Computed properties of Zr4C2NO (R-3m)

The starting structure is a calculated one, made by putting other elements into a structure from the Materials Project or the Crystallography Open Database and relaxing it with the learned potential PET-OMat.

The geometry is from r2SCAN (VASP, 520 eV cutoff) under symmetry constraints. Values from PBEsol (Quantum ESPRESSO), the machine-learned potential SevenNet-l3i5 and SG4 (VASP) follow a separate relaxation.

Computing times, on virtual CPUs of a shared Intel Xeon server
Method | k-points | One run
r2SCAN (VASP) | 12×12×12 | not given
PBEsol (Quantum ESPRESSO) | 12×12×12 | 93 s on 8 CPUs
SG4 (VASP) | 12×12×12 | not given
MS2 (VASP) | 12×12×12 | not given
SevenNet-l3i5 | n/a | under 1 s on 1 CPU
One run is the wall time to compute the 8-atom cell from scratch, at fixed geometry with those k-points, plus any analysis of its bands, orbitals and charges, which differs between methods.

The formation energy's elemental references include diamond-cubic C. SG4 is a GGA for solids, built on the semiclassical atom's expansion to fourth order. The density of states is a broadened average over interpolated bands, and can be 20% or more from the value at the Fermi level itself.

data_Zr4C2NO
_symmetry_space_group_name_H-M 'R-3m'
_symmetry_Int_Tables_number 166
_cell_length_a 3.286
_cell_length_b 3.286
_cell_length_c 32.399
_cell_angle_alpha 90
_cell_angle_beta 90
_cell_angle_gamma 120
loop_
_atom_site_label
_atom_site_fract_x
_atom_site_fract_y
_atom_site_fract_z
C1 0 0 0.2503
N1 0 0 0.5
O1 0 0 0
Zr1 0 0 0.1246
Zr2 0 0 0.3781

Property | Method and value
Formation energy (eV/atom) | r2SCAN gives −1.798, PBEsol gives −1.698, SevenNet-l3i5 gives −1.536
Volume per atom (Å³) | r2SCAN gives 12.62, PBEsol gives 12.29, SevenNet-l3i5 gives 12.89, SG4 gives 12.29
Bulk modulus (GPa) | SevenNet-l3i5 gives 213
Density of states at E_F (states/eV per atom) | r2SCAN gives 0.32, PBEsol gives 0.33, SG4 gives 0.33

It has no band gap in r2SCAN, and the states at the Fermi level are mainly Zr d.

At 0 K, SevenNet-l3i5 finds no imaginary vibration in a supercell of 32 atoms.